Relaxed structures: La3FeO6

In La3FeO6, one La atom in 12 (site 1 of 3) was replaced by Cd or Bi. All runs used one cell of 40 atoms, in which the atoms and the lattice relaxed.

Bi substituting for La (site 1 of 3) in La3FeO6 (R3), 1 in 12, spin-polarized, relaxed in PBEsol (VASP):
{"group": "R3", "cell": {"a": 11.831, "c": 14.54}, "sites": [["Bi", "3a", 0, 0, 0.7252], ["Fe", "3a", 0, 0, 0.2187], ["Fe", "9b", 0.1661, 0.3337, 0.5544], ["La", "3a", 0, 0, 0.494], ["La", "3a", 0, 0, 0.9909], ["La", "9b", 0.0003, 0.4997, 0.7269], ["La", "9b", 0.0009, 0.5023, 0.4919], ["La", "9b", 0.1675, 0.8316, 0.3281], ["O", "9b", 0.0076, 0.1385, 0.1215], ["O", "9b", 0.012, 0.6395, 0.1242], ["O", "9b", 0.027, 0.2048, 0.4574], ["O", "9b", 0.0304, 0.3618, 0.6163], ["O", "9b", 0.0325, 0.8629, 0.6171], ["O", "9b", 0.1371, 0.6703, 0.6177], ["O", "9b", 0.1642, 0.1377, 0.2822], ["O", "9b", 0.1796, 0.4762, 0.4579]]}
